Crystal record: Dy2CrBC (Pnma)

The starting structure is that of Ho2ReC2 (Pnma), with Ho replaced by Dy, Re replaced by Cr, and the C on one of its sites replaced by B.

Method
VASP relaxed the atoms and the lattice in PBE, with PBE PAW potentials (B, C, Cr_pv, Dy_3), a 520 eV cutoff, Gaussian smearing of 0.1 eV and 4×5×3 k-points along the computed cell's own vectors. The spins are collinear and spin–orbit coupling is left out, so no moment has an orbital part. An atom's moment is the part within a sphere round it, so the atoms' moments needn't add up to the cell's. In a test, such moments on V to Ni lay typically 0.2 to 0.4 μB from measured ordered moments. In a test, a search of spin orders like the one below ended with antiparallel spins for three in four known antiferromagnets, and with parallel ones for seven in eight ferromagnets.

Computing times, on virtual CPUs of a shared server
Method | k-points | Work | Runs | Total CPU time
PBE (VASP) | 4×5×3 | 1 cell of 20 atoms, relaxed | 7 | 3.2 h
A total includes any relaxation, mostly from another method's geometry, and further runs for band edges, spin states, other properties or references, whose cells and meshes can differ.

The 4f electrons of Dy are frozen in the core, as in Dy³⁺, so no computed moment includes theirs. By Hund's rules the free ion has 10 μB, from spin and orbit together, and a crystal's field can lower that. The PBE formation energy is against the pure elements, each relaxed by the same method, and has no fitted corrections. In a test on known compounds, such values lay typically 0.05 eV per atom from measured enthalpies, and over 0.18 in one case of ten. It doesn't show whether the crystal is stable against other compounds.

Structure
The crystal is orthorhombic (Pnma). Its 20-atom cell in POSCAR format:
Dy2CrBC
1.0
6.4212 0 0
0 5.1322 0
0 0 10.2439
B C Cr Dy
4 4 4 8
Direct
0.7053 0.25 0.4672
0.2947 0.75 0.5328
0.2053 0.25 0.0328
0.7947 0.75 0.9672
0.527 0.25 0.7575
0.973 0.75 0.2575
0.027 0.25 0.7425
0.473 0.75 0.2425
0.7649 0.25 0.6522
0.7351 0.75 0.1522
0.2649 0.25 0.8478
0.2351 0.75 0.3478
0.9798 0.25 0.2679
0.5202 0.75 0.7679
0.4798 0.25 0.2321
0.0202 0.75 0.7321
0.2902 0.25 0.5541
0.2098 0.75 0.0541
0.7902 0.25 0.9459
0.7098 0.75 0.4459

Spin moments in μB, without the 4f electrons of Dy, in the same order of atoms:
PBE: −0.04 −0.04 −0.04 −0.04 −0.06 −0.06 −0.06 −0.06 0.81 0.81 0.81 0.81 0.02 0.02 0.02 0.02 −0.03 −0.03 −0.03 −0.03

Results
Property | Method and value
Net spin moment of the 20-atom cell, without the 4f electrons of Dy | PBE gives 3.09 μB
Formation energy | PBE gives −0.142 eV/atom
Volume | PBE gives 16.88 Å³ per atom

In PBE the state given has parallel spins, and no gap or one of under 0.1 eV. Its spins started with sizes of 3 μB on Cr. The crystal was first relaxed from a start with parallel spins, and two other patterns of signs were then tried at that geometry. The first state is the one given. The nearest other had antiparallel spins that cancel, and lay 14 meV per atom of Cr above it. An order that wasn't tried may lie lower. The relaxation kept the symmetry of the atoms and their starting spins. Any distortions of under 0.02 Å were then averaged out.